Relaxed structures: Ge3Si3N8

In Ge3Si3N8, a fraction x of the Ge atoms was replaced by Sn. Every composition used one cell of 28 atoms with 6 of these sites, and the atoms and the lattice relaxed.

Ge3Si3N8 (Cc), relaxed in MS1 (VASP):
{"group": "Cc", "cell": {"a": 7.999, "b": 13.853, "c": 5.768, "beta": 90.53}, "sites": [["Ge", "4a", 0.0336, 0.126, 0.5074], ["Ge", "4a", 0.1749, 0.0837, 0.0072], ["Ge", "4a", 0.3274, 0.2449, 0.3097], ["N", "4a", 0.0052, 0.3371, 0.8545], ["N", "4a", 0.1572, 0.1649, 0.7607], ["N", "4a", 0.1596, 0.1583, 0.2634], ["N", "4a", 0.1855, 0.4979, 0.7698], ["N", "4a", 0.2803, 0.3321, 0.5416], ["N", "4a", 0.3412, 0.3046, 0.0255], ["N", "4a", 0.3778, 0.0191, 0.0323], ["N", "4a", 0.4928, 0.4967, 0.5108], ["Si", "4a", 0.1995, 0.287, 0.8015], ["Si", "4a", 0.2874, 0.4574, 0.517], ["Si", "4a", 0.4777, 0.0402, 0.3024]]}

Ge3Si3N8 (Cc), relaxed in revPBE0 (our DFT code):
{"group": "Cc", "cell": {"a": 8.014, "b": 13.877, "c": 5.778, "beta": 90.58}, "sites": [["Ge", "4a", 0.0342, 0.1267, 0.5062], ["Ge", "4a", 0.1742, 0.0837, 0.0055], ["Ge", "4a", 0.3272, 0.2452, 0.3102], ["N", "4a", 0.0051, 0.3372, 0.8543], ["N", "4a", 0.1575, 0.1656, 0.7603], ["N", "4a", 0.1603, 0.1581, 0.2628], ["N", "4a", 0.1853, 0.498, 0.7707], ["N", "4a", 0.2807, 0.3325, 0.5425], ["N", "4a", 0.341, 0.3049, 0.0256], ["N", "4a", 0.3778, 0.0192, 0.032], ["N", "4a", 0.4924, 0.4972, 0.5111], ["Si", "4a", 0.1993, 0.2876, 0.802], ["Si", "4a", 0.2872, 0.4579, 0.5182], ["Si", "4a", 0.4778, 0.0402, 0.3025]]}

Ge3Si3N8 (Cc), relaxed in HSE06 (our DFT code):
{"group": "Cc", "cell": {"a": 7.992, "b": 13.835, "c": 5.762, "beta": 90.61}, "sites": [["Ge", "4a", 0.0343, 0.1267, 0.5059], ["Ge", "4a", 0.1742, 0.0836, 0.0054], ["Ge", "4a", 0.3272, 0.2453, 0.3103], ["N", "4a", 0.005, 0.3371, 0.8534], ["N", "4a", 0.1574, 0.1656, 0.7603], ["N", "4a", 0.1601, 0.1584, 0.2623], ["N", "4a", 0.1853, 0.4979, 0.771], ["N", "4a", 0.281, 0.3325, 0.5428], ["N", "4a", 0.3408, 0.3051, 0.0259], ["N", "4a", 0.3776, 0.019, 0.0322], ["N", "4a", 0.4926, 0.4972, 0.5112], ["Si", "4a", 0.1995, 0.2876, 0.8021], ["Si", "4a", 0.2873, 0.4579, 0.5184], ["Si", "4a", 0.4777, 0.0401, 0.3026]]}

Ge3Si3N8 (Cc), relaxed in LDA (CP2K):
{"group": "Cc", "cell": {"a": 7.933, "b": 13.721, "c": 5.724, "beta": 90.58}, "sites": [["Ge", "4a", 0.0355, 0.1268, 0.505], ["Ge", "4a", 0.1733, 0.084, 0.005], ["Ge", "4a", 0.3275, 0.2454, 0.3104], ["N", "4a", 0.0047, 0.3367, 0.8561], ["N", "4a", 0.1571, 0.1652, 0.7599], ["N", "4a", 0.161, 0.1583, 0.262], ["N", "4a", 0.1845, 0.4977, 0.7696], ["N", "4a", 0.282, 0.3322, 0.5427], ["N", "4a", 0.3422, 0.3054, 0.0273], ["N", "4a", 0.3754, 0.0192, 0.0329], ["N", "4a", 0.4933, 0.4976, 0.5098], ["Si", "4a", 0.2003, 0.2876, 0.8032], ["Si", "4a", 0.2874, 0.458, 0.5167], ["Si", "4a", 0.4758, 0.0402, 0.3034]]}

SnGe2Si3N8 (Cc), relaxed in PBEsol (our DFT code):
{"group": "Cc", "cell": {"a": 8.119, "b": 14.134, "c": 5.89, "beta": 91.76}, "sites": [["Ge", "4a", 0.3288, 0.4165, 0.4996], ["Ge", "4a", 0.4646, 0.3751, 0.0027], ["N", "4a", 0.0086, 0.0023, 0.9892], ["N", "4a", 0.1231, 0.479, 0.4754], ["N", "4a", 0.1519, 0.1941, 0.4903], ["N", "4a", 0.225, 0.1591, 0.9408], ["N", "4a", 0.3161, 0.0046, 0.2318], ["N", "4a", 0.3435, 0.3472, 0.2427], ["N", "4a", 0.3539, 0.3299, 0.7378], ["N", "4a", 0.4833, 0.153, 0.632], ["Si", "4a", 0.0211, 0.4645, 0.2025], ["Si", "4a", 0.2145, 0.0378, 0.9753], ["Si", "4a", 0.3013, 0.2078, 0.6965], ["Sn", "4a", 0.1642, 0.2515, 0.1796]]}

SnGe2Si3N8 (Cc), relaxed in HSE06 (our DFT code):
{"group": "Cc", "cell": {"a": 8.095, "b": 14.096, "c": 5.873, "beta": 91.7}, "sites": [["Ge", "4a", 0.3288, 0.4165, 0.4988], ["Ge", "4a", 0.4652, 0.3751, 0.0015], ["N", "4a", 0.0085, 0.0022, 0.9887], ["N", "4a", 0.1228, 0.4788, 0.4754], ["N", "4a", 0.1525, 0.1939, 0.4903], ["N", "4a", 0.2247, 0.1595, 0.9416], ["N", "4a", 0.3155, 0.0044, 0.2311], ["N", "4a", 0.3436, 0.3478, 0.2413], ["N", "4a", 0.3537, 0.3302, 0.7372], ["N", "4a", 0.4838, 0.1534, 0.6351], ["Si", "4a", 0.0203, 0.4644, 0.2025], ["Si", "4a", 0.2142, 0.0381, 0.975], ["Si", "4a", 0.3012, 0.2079, 0.697], ["Sn", "4a", 0.1654, 0.2519, 0.1807]]}

Sn2GeSi3N8 (Cc), relaxed in PBEsol (our DFT code):
{"group": "Cc", "cell": {"a": 8.352, "b": 14.339, "c": 5.947, "beta": 91.57}, "sites": [["Ge", "4a", 0.0227, 0.1333, 0.4901], ["N", "4a", 0.0163, 0.3463, 0.8566], ["N", "4a", 0.1381, 0.1769, 0.7435], ["N", "4a", 0.1552, 0.1557, 0.2664], ["N", "4a", 0.1883, 0.4975, 0.2768], ["N", "4a", 0.2834, 0.3435, 0.5619], ["N", "4a", 0.3391, 0.2998, 0.0079], ["N", "4a", 0.3947, 0.0165, 0.0317], ["N", "4a", 0.482, 0.4918, 0.0265], ["Si", "4a", 0.1956, 0.2936, 0.7974], ["Si", "4a", 0.2873, 0.4645, 0.5315], ["Si", "4a", 0.4895, 0.0362, 0.3012], ["Sn", "4a", 0.1732, 0.0791, 0.9874], ["Sn", "4a", 0.3346, 0.2472, 0.325]]}

Sn2GeSi3N8 (Cc), relaxed in MS1 (VASP):
{"group": "Cc", "cell": {"a": 8.364, "b": 14.355, "c": 5.949, "beta": 91.47}, "sites": [["Ge", "4a", 0.0207, 0.1335, 0.4926], ["N", "4a", 0.0173, 0.3469, 0.856], ["N", "4a", 0.1366, 0.1772, 0.7431], ["N", "4a", 0.1539, 0.1547, 0.2692], ["N", "4a", 0.1892, 0.4971, 0.2763], ["N", "4a", 0.2825, 0.3438, 0.5618], ["N", "4a", 0.3389, 0.2988, 0.0062], ["N", "4a", 0.397, 0.0166, 0.0313], ["N", "4a", 0.4813, 0.4912, 0.026], ["Si", "4a", 0.1954, 0.2936, 0.7966], ["Si", "4a", 0.2878, 0.4644, 0.531], ["Si", "4a", 0.4913, 0.0359, 0.3005], ["Sn", "4a", 0.1741, 0.0789, 0.9878], ["Sn", "4a", 0.334, 0.2463, 0.3254]]}

Sn2GeSi3N8 (Cc), relaxed in revPBE0 (our DFT code):
{"group": "Cc", "cell": {"a": 8.345, "b": 14.339, "c": 5.953, "beta": 91.48}, "sites": [["Ge", "4a", 0.0227, 0.1331, 0.4925], ["N", "4a", 0.0157, 0.346, 0.8534], ["N", "4a", 0.1386, 0.1764, 0.7454], ["N", "4a", 0.1547, 0.1556, 0.2686], ["N", "4a", 0.1889, 0.4977, 0.2772], ["N", "4a", 0.2829, 0.343, 0.5604], ["N", "4a", 0.3386, 0.3004, 0.0078], ["N", "4a", 0.3949, 0.0166, 0.0313], ["N", "4a", 0.4822, 0.4922, 0.0244], ["Si", "4a", 0.1957, 0.2936, 0.7968], ["Si", "4a", 0.2875, 0.4642, 0.5314], ["Si", "4a", 0.4904, 0.0363, 0.3008], ["Sn", "4a", 0.1735, 0.0795, 0.9903], ["Sn", "4a", 0.3336, 0.2471, 0.3235]]}

Sn2GeSi3N8 (Cc), relaxed in HSE06 (our DFT code):
{"group": "Cc", "cell": {"a": 8.321, "b": 14.296, "c": 5.935, "beta": 91.49}, "sites": [["Ge", "4a", 0.0227, 0.1331, 0.4921], ["N", "4a", 0.0157, 0.346, 0.8537], ["N", "4a", 0.1387, 0.1764, 0.7449], ["N", "4a", 0.1547, 0.1557, 0.2682], ["N", "4a", 0.1888, 0.4976, 0.2772], ["N", "4a", 0.2831, 0.3431, 0.5608], ["N", "4a", 0.3386, 0.3004, 0.0081], ["N", "4a", 0.3948, 0.0166, 0.0314], ["N", "4a", 0.4823, 0.4921, 0.0244], ["Si", "4a", 0.1958, 0.2935, 0.797], ["Si", "4a", 0.2875, 0.4643, 0.5315], ["Si", "4a", 0.4902, 0.0362, 0.3009], ["Sn", "4a", 0.1735, 0.0795, 0.9897], ["Sn", "4a", 0.3336, 0.2471, 0.3239]]}

Sn2GeSi3N8 (Cc), relaxed in LDA (CP2K):
{"group": "Cc", "cell": {"a": 8.269, "b": 14.158, "c": 5.897, "beta": 91.48}, "sites": [["Ge", "4a", 0.0239, 0.1332, 0.4911], ["N", "4a", 0.0158, 0.3456, 0.8565], ["N", "4a", 0.1377, 0.1758, 0.7454], ["N", "4a", 0.1561, 0.1554, 0.2693], ["N", "4a", 0.1879, 0.4976, 0.2752], ["N", "4a", 0.2844, 0.3425, 0.5613], ["N", "4a", 0.3402, 0.3008, 0.0095], ["N", "4a", 0.3926, 0.0168, 0.0316], ["N", "4a", 0.4828, 0.492, 0.0207], ["Si", "4a", 0.1964, 0.2933, 0.7985], ["Si", "4a", 0.2877, 0.4643, 0.5295], ["Si", "4a", 0.4884, 0.0361, 0.3012], ["Sn", "4a", 0.1725, 0.08, 0.9908], ["Sn", "4a", 0.3336, 0.2471, 0.3234]]}

Sn5GeSi6N16 (P1), relaxed in PBEsol (our DFT code):
28
Lattice="-0.0968 -0.0062 5.9701 4.1977 -7.2378 -0.0593 4.2295 7.2563 -0.074" pbc="T T T"
N 2.89 4.43 -0.024
N 8.291 -0.029 0.056
N 3.354 0.195 0.134
Si 6.633 0.538 0.096
N 6.582 2.285 0.328
N 5.464 -4.817 1.266
N 5.275 4.674 1.409
N 5.788 -0.013 1.579
Si 4.105 0.505 1.729
Si 5.75 2.999 1.717
Sn 2.798 3.612 1.84
N 4.26 2.205 2.024
Sn 4.285 -5.318 2.741
Sn 1.448 -1.215 2.927
N 8.222 -0.02 3.04
N 2.634 -4.264 3.081
Si 6.58 -0.566 3.076
N 3.292 -0.265 3.117
N 6.501 -2.292 3.224
N 5.442 -4.685 4.311
N 5.74 0.009 4.561
Si 5.81 -3.011 4.661
N 1.319 -2.144 4.689
Si 4.074 -0.565 4.721
Sn 2.727 -3.553 4.983
N 4.294 -2.26 5.03
Sn 1.436 1.128 5.798
Ge 4.313 5.393 5.872

Sn5GeSi6N16 (P1), relaxed in HSE06 (our DFT code):
28
Lattice="-0.0899 -0.0028 5.9619 4.1939 -7.2226 -0.0585 4.2094 7.2316 -0.0652" pbc="T T T"
N 8.268 -0.038 0.04
N 2.865 4.423 -0.011
N 3.348 0.2 0.131
Si 6.618 0.534 0.098
N 6.569 2.281 0.32
N 5.511 -4.879 1.344
N 5.267 4.668 1.411
N 5.775 -0.017 1.58
Si 4.101 0.507 1.727
Si 5.744 2.994 1.709
Sn 2.795 3.6 1.842
N 4.259 2.205 2.008
Sn 4.282 -5.31 2.777
Sn 1.446 -1.212 2.929
N 8.197 -0.036 3.016
N 2.64 -4.247 3.062
Si 6.563 -0.576 3.072
N 3.286 -0.266 3.112
N 6.481 -2.299 3.222
N 5.4 -4.669 4.358
N 5.735 0.007 4.558
Si 5.793 -2.999 4.666
N 1.291 -2.161 4.668
Si 4.074 -0.557 4.714
Sn 2.715 -3.536 4.957
N 4.277 -2.249 5.016
Sn 1.44 1.132 5.82
Ge 4.298 5.376 5.875

Sn3Si3N8 (Cc), relaxed in PBEsol (our DFT code):
{"group": "Cc", "cell": {"a": 8.567, "b": 14.653, "c": 5.966, "beta": 91.96}, "sites": [["N", "4a", 0.0176, 0.3479, 0.8553], ["N", "4a", 0.1222, 0.1789, 0.7582], ["N", "4a", 0.1841, 0.1444, 0.2757], ["N", "4a", 0.1913, 0.4999, 0.7758], ["N", "4a", 0.2743, 0.339, 0.5622], ["N", "4a", 0.3266, 0.293, 0.0091], ["N", "4a", 0.4027, 0.0176, 0.0243], ["N", "4a", 0.4796, 0.4914, 0.5334], ["Si", "4a", 0.1872, 0.2912, 0.7989], ["Si", "4a", 0.2849, 0.4581, 0.5287], ["Si", "4a", 0.4939, 0.037, 0.2973], ["Sn", "4a", 0.0098, 0.1264, 0.4733], ["Sn", "4a", 0.1847, 0.0803, 0.9822], ["Sn", "4a", 0.341, 0.2452, 0.3295]]}

Sn3Si3N8 (Cc), relaxed in revPBE0 (our DFT code):
{"group": "Cc", "cell": {"a": 8.535, "b": 14.686, "c": 5.99, "beta": 91.8}, "sites": [["N", "4a", 0.015, 0.3468, 0.8482], ["N", "4a", 0.1325, 0.1786, 0.7562], ["N", "4a", 0.1747, 0.1504, 0.2689], ["N", "4a", 0.1918, 0.4995, 0.7779], ["N", "4a", 0.2757, 0.3394, 0.5626], ["N", "4a", 0.3241, 0.2976, 0.014], ["N", "4a", 0.4012, 0.0165, 0.0261], ["N", "4a", 0.4811, 0.4914, 0.5263], ["Si", "4a", 0.1885, 0.292, 0.7997], ["Si", "4a", 0.286, 0.4582, 0.5296], ["Si", "4a", 0.4944, 0.0373, 0.298], ["Sn", "4a", 0.0125, 0.1263, 0.4813], ["Sn", "4a", 0.1852, 0.0821, 0.9863], ["Sn", "4a", 0.3371, 0.2456, 0.3287]]}

Sn3Si3N8 (Cc), relaxed in HSE06 (our DFT code):
{"group": "Cc", "cell": {"a": 8.512, "b": 14.643, "c": 5.97, "beta": 91.83}, "sites": [["N", "4a", 0.0151, 0.347, 0.8486], ["N", "4a", 0.1316, 0.1787, 0.7561], ["N", "4a", 0.1755, 0.15, 0.2691], ["N", "4a", 0.1918, 0.4996, 0.7776], ["N", "4a", 0.2759, 0.3394, 0.563], ["N", "4a", 0.3241, 0.2974, 0.0142], ["N", "4a", 0.4012, 0.0165, 0.026], ["N", "4a", 0.4811, 0.4913, 0.527], ["Si", "4a", 0.1884, 0.2919, 0.7998], ["Si", "4a", 0.2859, 0.4582, 0.5296], ["Si", "4a", 0.4943, 0.0372, 0.2979], ["Sn", "4a", 0.0122, 0.1263, 0.4802], ["Sn", "4a", 0.1853, 0.082, 0.9855], ["Sn", "4a", 0.3376, 0.2457, 0.3293]]}

Sn3Si3N8 (Cc), relaxed in LDA (CP2K):
{"group": "Cc", "cell": {"a": 8.458, "b": 14.498, "c": 5.937, "beta": 91.81}, "sites": [["N", "4a", 0.0153, 0.3466, 0.8518], ["N", "4a", 0.1306, 0.1781, 0.7573], ["N", "4a", 0.1773, 0.1487, 0.2708], ["N", "4a", 0.1907, 0.4996, 0.7752], ["N", "4a", 0.2772, 0.3389, 0.5635], ["N", "4a", 0.3263, 0.2973, 0.015], ["N", "4a", 0.3991, 0.017, 0.0258], ["N", "4a", 0.4813, 0.4925, 0.523], ["Si", "4a", 0.1892, 0.2917, 0.8013], ["Si", "4a", 0.2859, 0.4584, 0.5271], ["Si", "4a", 0.4922, 0.0371, 0.2979], ["Sn", "4a", 0.0142, 0.1272, 0.4801], ["Sn", "4a", 0.1837, 0.0822, 0.9864], ["Sn", "4a", 0.3371, 0.2453, 0.3286]]}
